Relaxed structures: Sn2CGe

Films of Sn2CGe with (11-20) faces were cut to different thicknesses. Each has the bulk's composition, and bare surfaces. Indices refer to the conventional cell of the ordered crystal (P3m1). The in-plane lattice was held at the bulk's, and all atoms relaxed.

The (11-20) surface of Sn2CGe (P3m1), 5.9 Å film, relaxed in PBE (VASP):
12
Lattice="6.7228 0 0 0 6.8393 0 0 0 16.9415" pbc="T T F"
Ge 0.049 0.798 5.931
Sn 1.099 3.176 6.673
Sn 4.095 1.343 6.774
C 3.1 3.176 7.738
C 3.3 0.096 8.471
Sn 1.11 0.441 8.471
Ge 6.704 4.845 8.471
Sn 4.134 4.989 8.471
C 3.1 3.176 9.203
Sn 4.095 1.343 10.168
Sn 1.099 3.176 10.268
Ge 0.049 0.798 11.01
